Relaxed structures: Sc2Zr2Ag

Films of Sc2Zr2Ag with (110) faces were cut to different thicknesses. Each has the bulk's composition, and bare surfaces. Indices refer to the conventional cell of the ordered crystal (I4/mmm). The in-plane lattice was held at the bulk's, and all atoms relaxed.

Sc2Zr2Ag (I4/mmm), relaxed in PBEsol:
{"group": "I4/mmm", "cell": {"a": 3.175, "c": 21.029}, "sites": [["Ag", "2a", 0, 0, 0], ["Sc", "4e", 0, 0, 0.4089], ["Zr", "4e", 0, 0, 0.1971]]}

Sc2Zr2Ag (I4/mmm), relaxed in r2SCAN+D3(BJ):
{"group": "I4/mmm", "cell": {"a": 3.193, "c": 21.231}, "sites": [["Ag", "2a", 0, 0, 0], ["Sc", "4e", 0, 0, 0.4096], ["Zr", "4e", 0, 0, 0.1967]]}

The (110) surface of Sc2Zr2Ag (I4/mmm), 4.5 Å film, relaxed in r2SCAN:
10
Lattice="4.5477 0 0 -2.2739 10.6868 0 0 0 15.2477" pbc="T T F"
Sc 0 1.968 6.532
Sc 2.274 8.718 6.532
Ag 2.274 0 6.696
Zr 2.274 4.227 6.654
Zr 0 6.46 6.654
Ag 0 0 8.552
Zr 0 4.227 8.594
Zr 2.274 6.46 8.594
Sc 2.274 1.968 8.716
Sc 0 8.718 8.716

The (110) surface of Sc2Zr2Ag (I4/mmm), 4.5 Å film, relaxed in PBEsol:
10
Lattice="4.4903 0 0 -2.2452 10.5147 0 0 0 15.2477" pbc="T T F"
Sc 0 1.952 6.523
Sc 2.245 8.562 6.523
Ag 2.245 0 6.718
Zr 2.245 4.167 6.657
Zr 0 6.347 6.657
Ag 0 0 8.53
Zr 0 4.167 8.591
Zr 2.245 6.347 8.591
Sc 2.245 1.952 8.725
Sc 0 8.562 8.725

The (110) surface of Sc2Zr2Ag (I4/mmm), 4.5 Å film, relaxed in r2SCAN+D3(BJ):
10
Lattice="4.5151 0 0 -2.2575 10.6156 0 0 0 15.2477" pbc="T T F"
Sc 0 1.953 6.524
Sc 2.258 8.662 6.524
Zr 2.258 4.197 6.649
Zr 0 6.419 6.649
Ag 2.258 0 6.687
Ag 0 0 8.561
Zr 0 4.197 8.599
Zr 2.258 6.419 8.599
Sc 2.258 1.953 8.724
Sc 0 8.662 8.724

The (110) surface of Sc2Zr2Ag (I4/mmm), 6.7 Å film, relaxed in r2SCAN:
15
Lattice="4.5477 0 0 -2.2739 10.6868 0 0 0 17.4955" pbc="T T F"
Sc 0 1.884 6.489
Sc 2.274 8.803 6.489
Ag 2.274 0 6.574
Zr 2.274 4.244 6.814
Zr 0 6.442 6.814
Ag 0 0 8.748
Sc 2.274 1.907 8.748
Zr 0 4.029 8.748
Zr 2.274 6.658 8.748
Sc 0 8.78 8.748
Zr 2.274 4.244 10.681
Zr 0 6.442 10.681
Ag 2.274 0 10.922
Sc 0 1.884 11.007
Sc 2.274 8.803 11.007

The (110) surface of Sc2Zr2Ag (I4/mmm), 6.7 Å film, relaxed in PBEsol:
15
Lattice="4.4903 0 0 -2.2452 10.5147 0 0 0 17.4955" pbc="T T F"
Sc 0 1.863 6.492
Sc 2.245 8.652 6.492
Ag 2.245 0 6.604
Zr 2.245 4.185 6.817
Zr 0 6.33 6.817
Ag 0 0 8.748
Sc 2.245 1.89 8.748
Zr 0 3.976 8.748
Zr 2.245 6.538 8.748
Sc 0 8.625 8.748
Zr 2.245 4.185 10.679
Zr 0 6.33 10.679
Ag 2.245 0 10.891
Sc 0 1.863 11.004
Sc 2.245 8.652 11.004

The (110) surface of Sc2Zr2Ag (I4/mmm), 6.7 Å film, relaxed in r2SCAN+D3(BJ):
15
Lattice="4.5151 0 0 -2.2575 10.6156 0 0 0 17.4955" pbc="T T F"
Sc 0 1.871 6.48
Sc 2.258 8.744 6.48
Ag 2.258 0 6.573
Zr 2.258 4.215 6.795
Zr 0 6.4 6.795
Ag 0 0 8.748
Sc 2.258 1.898 8.748
Zr 0 4.009 8.748
Zr 2.258 6.607 8.748
Sc 0 8.718 8.748
Zr 2.258 4.215 10.701
Zr 0 6.4 10.701
Ag 2.258 0 10.922
Sc 0 1.871 11.016
Sc 2.258 8.744 11.016

The (110) surface of Sc2Zr2Ag (I4/mmm), 9.0 Å film, relaxed in r2SCAN:
20
Lattice="4.5477 0 0 -2.2739 10.6868 0 0 0 19.7432" pbc="T T F"
Ag 2.274 0 6.522
Sc 0 1.931 6.465
Sc 2.274 8.756 6.465
Zr 2.274 4.26 6.752
Zr 0 6.427 6.752
Ag 0 0 8.644
Sc 2.274 1.887 8.685
Zr 0 4.08 8.732
Zr 2.274 6.607 8.732
Sc 0 8.8 8.685
Zr 2.274 4.08 11.011
Zr 0 6.607 11.011
Ag 2.274 0 11.099
Sc 0 1.887 11.059
Sc 2.274 8.8 11.059
Zr 0 4.26 12.991
Zr 2.274 6.427 12.991
Ag 0 0 13.221
Sc 2.274 1.931 13.278
Sc 0 8.756 13.278

The (110) surface of Sc2Zr2Ag (I4/mmm), 9.0 Å film, relaxed in PBEsol:
20
Lattice="4.4903 0 0 -2.2452 10.5147 0 0 0 19.7432" pbc="T T F"
Sc 0 1.913 6.488
Sc 2.245 8.601 6.488
Ag 2.245 0 6.564
Zr 2.245 4.203 6.791
Zr 0 6.312 6.791
Ag 0 0 8.652
Sc 2.245 1.872 8.705
Sc 0 8.643 8.705
Zr 0 4.023 8.756
Zr 2.245 6.491 8.756
Sc 0 1.872 11.039
Zr 2.245 4.023 10.988
Zr 0 6.491 10.988
Sc 2.245 8.643 11.039
Ag 2.245 0 11.091
Zr 0 4.203 12.953
Zr 2.245 6.312 12.953
Ag 0 0 13.179
Sc 2.245 1.913 13.256
Sc 0 8.601 13.256

The (110) surface of Sc2Zr2Ag (I4/mmm), 9.0 Å film, relaxed in r2SCAN+D3(BJ):
20
Lattice="4.5151 0 0 -2.2575 10.6156 0 0 0 19.7432" pbc="T T F"
Ag 2.258 0 6.535
Sc 0 1.909 6.461
Sc 2.258 8.707 6.461
Zr 2.258 4.226 6.724
Zr 0 6.39 6.724
Ag 0 0 8.669
Sc 2.258 1.886 8.689
Zr 0 4.069 8.72
Zr 2.258 6.547 8.72
Sc 0 8.729 8.689
Zr 2.258 4.069 11.023
Zr 0 6.547 11.023
Ag 2.258 0 11.074
Sc 0 1.886 11.054
Sc 2.258 8.729 11.054
Zr 0 4.226 13.02
Zr 2.258 6.39 13.02
Ag 0 0 13.208
Sc 2.258 1.909 13.282
Sc 0 8.707 13.282
